Relaxed structures: HfO2

Films of HfO2 with (010) faces were cut to different thicknesses. Each has the bulk's composition, and bare surfaces. The in-plane lattice was held at the bulk's, and all atoms relaxed.

The (010) surface of HfO2 (P21/c), 5.2 Å film, relaxed in PBEsol (GPAW):
12
Lattice="5.265 0.0002 0 -0.8537 5.0323 0 0 0 17.7159" pbc="T T F"
O 1.611 0.59 6.782
Hf 3.379 1.421 6.807
O 4.785 2.738 7.51
O 2.317 2.793 7.71
O 4.234 0.298 8.119
Hf 0.81 1.482 8.49
Hf 3.601 3.551 9.226
O 0.177 4.734 9.597
O 2.095 2.239 10.006
O -0.374 2.295 10.206
Hf 1.032 3.611 10.909
O 2.8 4.443 10.934

The (010) surface of HfO2 (P21/c), 7.7 Å film, relaxed in PBEsol (GPAW):
18
Lattice="5.265 0.0002 0 -0.8537 5.0323 0 0 0 20.2942" pbc="T T F"
O 1.661 0.576 6.789
Hf 3.404 1.455 6.769
O -0.443 2.714 7.515
O 2.318 2.764 7.75
O 4.308 0.265 7.975
Hf 0.855 1.415 8.522
Hf 3.631 3.589 9.15
O 0.146 4.664 9.593
O 2.206 2.194 10.129
O 4.838 2.194 10.165
O 2.779 4.664 10.701
Hf 0.998 3.589 11.145
Hf 3.488 1.415 11.772
O 1.675 0.265 12.319
O -0.315 2.764 12.544
O 2.189 2.714 12.779
O 4.294 0.576 13.505
Hf 0.771 1.455 13.525

The (010) surface of HfO2 (P21/c), 10.3 Å film, relaxed in PBEsol (GPAW):
24
Lattice="5.265 0.0002 0 -0.8537 5.0323 0 0 0 22.8725" pbc="T T F"
O 1.648 0.558 6.805
Hf 3.382 1.447 6.756
O 4.801 2.705 7.517
O 2.293 2.765 7.718
O 4.292 0.267 7.964
Hf 0.839 1.419 8.527
Hf 3.596 3.584 9.125
O 0.1 4.667 9.597
O 2.16 2.223 10.113
O 4.813 2.217 10.197
O 2.717 4.669 10.624
Hf 0.94 3.641 11.188
Hf 3.472 1.392 11.685
O 1.694 0.363 12.248
O -0.402 2.816 12.675
O 2.251 2.809 12.759
O 4.311 0.365 13.276
Hf 0.815 1.449 13.747
Hf 3.572 3.613 14.345
O 0.119 4.766 14.908
O 2.119 2.268 15.154
O -0.39 2.328 15.356
Hf 1.029 3.586 16.117
O 2.764 4.474 16.068
